Relaxed structures: MoTe2

One point defect at a time was put into MoTe2: Mo vacancy; Te-on-Mo antisite; O interstitial. The perfect cell has 24 atoms. Its lattice was held, and the atoms relaxed.

A neutral Te-on-Mo antisite in MoTe2 (P63/mmc), 24-atom cell, relaxed in rev-vdW-DF2 (VASP):
{"group": "Amm2", "cell": {"a": 14.071, "b": 7.07, "c": 12.245}, "sites": [["Mo", "2a", 0, 0, 0.6457], ["Mo", "2b", 0.5, 0, 0.3359], ["Mo", "2b", 0.5, 0, 0.8318], ["Mo", "4d", 0, 0.2028, 0.4134], ["Mo", "4e", 0.5, 0.2488, 0.5859], ["Te", "2a", 0, 0, 0.2179], ["Te", "4c", 0.1157, 0, 0.8294], ["Te", "4c", 0.1647, 0, 0.3631], ["Te", "4c", 0.369, 0, 0.6673], ["Te", "4c", 0.3717, 0, 0.1689], ["Te", "8f", 0.1339, 0.2459, 0.5744], ["Te", "8f", 0.3725, 0.2463, 0.9184]]}

A neutral O interstitial in MoTe2 (P63/mmc), 24-atom cell, relaxed in rev-vdW-DF2 (VASP):
25
Lattice="7.0697 0 0 -3.5348 6.1225 0 0 0 14.0709" pbc="T T T"
Te 5.25 0.948 1.603
Te 1.719 1.018 1.614
Te 0.011 4.113 1.603
Te 3.426 4.114 1.605
Mo -0.012 2.012 3.477
Mo 3.443 2.016 3.48
O 5.252 3.059 3.48
Mo -1.818 5.146 3.478
Mo 1.715 5.101 3.478
Te 1.715 1.018 5.343
Te 5.25 0.948 5.353
Te 0.008 4.112 5.351
Te 3.422 4.114 5.352
Te -0.052 2.038 8.7
Te 3.484 2.038 8.7
Te -1.819 5.098 8.7
Te 1.716 5.099 8.695
Mo 1.716 1.017 10.513
Mo 5.251 1.016 10.513
Mo -0.05 4.079 10.513
Mo 3.482 4.079 10.513
Te -0.052 2.038 12.327
Te 3.484 2.038 12.327
Te -1.819 5.098 12.327
Te 1.716 5.099 12.331
